Relaxed structures: TiZr

The outermost plane of Ti on both faces of a (100) film of TiZr was replaced by V, Ga or Nb. The film has 10 atoms in its cell. They relaxed, at the in-plane lattice that an earlier step gave it.

A (100) film of TiZr, about 8 Å thick ({11-20} on the underlying hexagonal axes), relaxed in PBEsol (GPAW):
10
Lattice="4.8788 0 0 0 5.2962 0 0 0 19.102" pbc="T T F"
Zr 2.439 2.915 6.502
Ti 0 4.961 6.801
Zr 0 2.187 8.006
Ti 2.439 0.459 8.1
Zr 2.439 3.166 9.551
Ti 0 4.991 9.551
Ti 2.439 0.459 11.002
Zr 0 2.187 11.096
Ti 0 4.961 12.301
Zr 2.439 2.915 12.6

A (100) film of TiZr, about 8 Å thick ({11-20} on the underlying hexagonal axes), with V for the outermost Ti, spin-polarized, relaxed in PBEsol (GPAW):
10
Lattice="4.8788 0 0 0 5.2962 0 0 0 19.0959" pbc="T T F"
Zr 2.439 3.008 6.494
V 0 4.819 7.018
Zr 0 2.19 7.994
Ti 2.439 0.494 8.092
Zr 2.439 3.202 9.548
Ti 0 4.98 9.548
Ti 2.439 0.494 11.004
Zr 0 2.19 11.102
V 0 4.819 12.078
Zr 2.439 3.008 12.602

A (100) film of TiZr, about 8 Å thick ({11-20} on the underlying hexagonal axes), with Ga for the outermost Ti, spin-polarized, relaxed in PBEsol (GPAW):
10
Lattice="4.8788 0 0 0 5.2962 0 0 0 19.0959" pbc="T T F"
Zr 2.439 3.273 6.556
Ga 0 4.84 6.784
Zr 0 2.12 7.972
Ti 2.439 0.401 8.088
Zr 2.439 3.065 9.548
Ti 0 4.867 9.548
Ti 2.439 0.401 11.008
Zr 0 2.12 11.124
Ga 0 4.84 12.312
Zr 2.439 3.273 12.54

A (100) film of TiZr, about 8 Å thick ({11-20} on the underlying hexagonal axes), with Nb for the outermost Ti, relaxed in PBEsol (GPAW):
10
Lattice="4.8788 0 0 0 5.2962 0 0 0 19.0959" pbc="T T F"
Zr 2.439 3.04 6.446
Nb 0 4.841 6.955
Zr 0 2.175 7.971
Ti 2.439 0.498 8.074
Zr 2.439 3.185 9.548
Ti 0 4.908 9.548
Ti 2.439 0.498 11.022
Zr 0 2.175 11.125
Nb 0 4.841 12.141
Zr 2.439 3.04 12.65
